Relaxed structures: TlS

Films of TlS with (101) faces were cut to different thicknesses. Each has the bulk's composition, and bare surfaces. The in-plane lattice was held at the bulk's, and all atoms relaxed.

TlS (I4/mcm), relaxed in LDA (CP2K):
{"group": "I4/mcm", "cell": {"a": 7.607, "c": 6.764}, "sites": [["S", "8h", 0.1787, 0.3213, 0], ["Tl", "4a", 0, 0, 0.25], ["Tl", "4b", 0, 0.5, 0.25]]}

The (101) surface of TlS (I4/mcm), 5.1 Å film, relaxed in r2SCAN (VASP):
8
Lattice="6.5498 0.0113 0 -1.8272 6.2898 0 0 0 16.3067" pbc="T T F"
Tl 0.019 4.939 6.036
S 3.263 4.922 6.227
S -0.604 2.641 8.134
Tl 3.392 3.242 8.146
Tl 5.002 0.307 8.16
S 2.448 0.897 8.173
S 3.304 4.917 10.08
Tl -0.002 4.888 10.271

The (101) surface of TlS (I4/mcm), 5.1 Å film, relaxed in PBEsol (VASP):
8
Lattice="6.4269 -0.0001 0 -1.8036 6.1686 0 0 0 16.3067" pbc="T T F"
Tl 0.002 4.828 6.051
S 3.205 4.819 6.215
S -0.553 2.619 8.144
Tl 3.319 3.172 8.149
Tl 4.911 0.293 8.158
S 2.356 0.846 8.162
S 3.221 4.814 10.092
Tl -0.002 4.805 10.255

The (101) surface of TlS (I4/mcm), 5.1 Å film, relaxed in LDA (CP2K):
8
Lattice="6.354 -0.0088 0 -1.7916 6.0962 0 0 0 16.3067" pbc="T T F"
Tl -0.007 4.749 6.025
S 3.177 4.752 6.219
S 2.324 0.776 8.145
Tl 4.913 0.298 8.15
S -0.546 2.645 8.161
Tl 3.219 3.114 8.156
S 3.164 4.756 10.088
Tl -0.006 4.768 10.282

The (101) surface of TlS (I4/mcm), 7.7 Å film, relaxed in r2SCAN (VASP):
12
Lattice="6.5498 0.0113 0 -1.8272 6.2898 0 0 0 18.8584" pbc="T T F"
Tl -1.331 5.97 6.298
S 2.469 4.926 6.423
Tl 3.462 2.982 7.316
S 5.801 2.115 7.432
S 2.415 1.254 8.915
Tl 4.803 0.67 9.429
Tl 0.741 3.978 9.429
S 4.206 4.832 9.943
S 5.91 2.034 11.426
Tl 0.848 0.021 11.542
S 1.166 5.903 12.435
Tl 3.234 2.548 12.561

The (101) surface of TlS (I4/mcm), 7.7 Å film, relaxed in PBEsol (VASP):
12
Lattice="6.4269 -0.0001 0 -1.8036 6.1686 0 0 0 18.8584" pbc="T T F"
Tl -1.199 5.874 6.359
S 2.416 4.941 6.595
Tl 3.444 2.981 7.415
S 5.717 2.018 7.509
S 2.248 1.174 8.846
Tl 4.593 0.491 9.429
Tl 0.68 3.846 9.429
S 4.104 4.6 10.012
S 5.743 1.998 11.349
Tl 0.879 0.087 11.444
S 1.245 5.819 12.263
Tl 3.155 2.611 12.499

The (101) surface of TlS (I4/mcm), 10.2 Å film, relaxed in r2SCAN (VASP):
16
Lattice="6.5498 0.0113 0 -1.8272 6.2898 0 0 0 21.4102" pbc="T T F"
Tl 1.598 0.652 5.8
S 3.67 5.391 6.163
S 0.023 2.599 7.486
Tl 4.143 3.497 7.643
Tl 5.5 0.518 8.425
S 3.057 1.345 8.471
Tl 0.741 4.581 9.872
S 4.337 4.932 9.922
S 5.901 2.156 11.488
Tl 2.947 2.495 11.538
S 0.632 5.731 12.94
Tl 0.015 0.268 12.985
Tl -0.455 3.58 13.767
S 3.665 4.478 13.924
S 0.018 1.685 15.248
Tl 3.917 0.134 15.61

The (101) surface of TlS (I4/mcm), 10.2 Å film, relaxed in PBEsol (VASP):
16
Lattice="6.4269 -0.0001 0 -1.8036 6.1686 0 0 0 21.4102" pbc="T T F"
Tl 1.59 0.622 5.872
S 3.605 5.322 6.243
S 0.101 2.569 7.564
Tl 4.097 3.418 7.69
Tl 5.431 0.51 8.538
S 2.976 1.288 8.523
Tl 0.786 4.521 9.898
S 4.298 4.786 10.005
S 5.736 2.144 11.405
Tl 2.821 2.409 11.512
Tl -0.02 0.252 12.872
S 0.631 5.642 12.887
Tl -0.49 3.512 13.72
S 3.506 4.361 13.846
S 0.002 1.608 15.167
Tl 3.821 0.139 15.538
